Relaxed structures: Te

Films of Te with (0001) faces were cut to different thicknesses. Each has the bulk's composition, and bare surfaces. The in-plane lattice was held at the bulk's, and all atoms relaxed.

The (0001) surface of Te (P3121), 9.9 Å film, relaxed in PBE (Quantum ESPRESSO) (doubtful):
5
Lattice="4.4783 0 0 -2.2391 3.8783 0 0 0 20.9461" pbc="T T F"
Te 0.616 1.149 6.901
Te 3.184 0.046 8.55
Te -1.463 2.534 10.473
Te 0.607 1.144 12.396
Te 3.175 0.041 14.045

The (0001) surface of Te (P3121), 11.9 Å film, relaxed in PBE (Quantum ESPRESSO) (doubtful):
6
Lattice="4.4783 0 0 -2.2391 3.8783 0 0 0 22.9326" pbc="T T F"
Te 0.747 1.302 6.746
Te 2.985 0.013 8.472
Te -1.493 2.596 10.192
Te 0.746 1.283 12.741
Te 0.746 3.865 14.461
Te 2.986 2.576 16.187
